Relaxed structures: TiSi2

In TiSi2, every Ti atom was replaced by Zr, Nb or Hf. Each began in the structure of TiSi2, and the atoms and the lattice relaxed within its symmetry.

ZrSi2 (Fddd), relaxed in PBEsol (our DFT code):
{"group": "Fddd", "origin": 2, "cell": {"a": 5.066, "b": 8.604, "c": 8.92}, "sites": [["Si", "16f", 0.125, 0.281, 0.125], ["Zr", "8b", 0.125, 0.125, 0.625]]}

NbSi2 (Fddd), relaxed in PBEsol (our DFT code):
{"group": "Fddd", "origin": 2, "cell": {"a": 4.774, "b": 8.384, "c": 8.653}, "sites": [["Nb", "8b", 0.125, 0.125, 0.625], ["Si", "16f", 0.125, 0.2793, 0.125]]}

NbSi2 (Fddd), relaxed in r2SCAN (our DFT code):
{"group": "Fddd", "origin": 2, "cell": {"a": 4.794, "b": 8.497, "c": 8.641}, "sites": [["Nb", "8b", 0.125, 0.125, 0.625], ["Si", "16f", 0.125, 0.2767, 0.125]]}

HfSi2 (Fddd), relaxed in PBEsol (our DFT code):
{"group": "Fddd", "origin": 2, "cell": {"a": 5.006, "b": 8.529, "c": 8.838}, "sites": [["Hf", "8b", 0.125, 0.125, 0.625], ["Si", "16f", 0.125, 0.2819, 0.125]]}

ZrSi2 (Fddd), held on the lattice of TiSi2, relaxed in PBEsol (our DFT code):
{"group": "Fddd", "origin": 2, "cell": {"a": 4.762, "b": 8.182, "c": 8.496}, "sites": [["Si", "16f", 0.125, 0.2831, 0.125], ["Zr", "8b", 0.125, 0.125, 0.625]]}

ZrSi2 (Fddd), held on the lattice of TiSi2, relaxed in PBE (GPAW):
{"group": "Fddd", "origin": 2, "cell": {"a": 4.81, "b": 8.273, "c": 8.572}, "sites": [["Si", "16f", 0.125, 0.2823, 0.125], ["Zr", "8b", 0.125, 0.125, 0.625]]}

ZrSi2 (Fddd), held on the lattice of TiSi2, relaxed in r2SCAN (our DFT code):
{"group": "Fddd", "origin": 2, "cell": {"a": 4.782, "b": 8.232, "c": 8.518}, "sites": [["Si", "16f", 0.125, 0.2818, 0.125], ["Zr", "8b", 0.125, 0.125, 0.625]]}
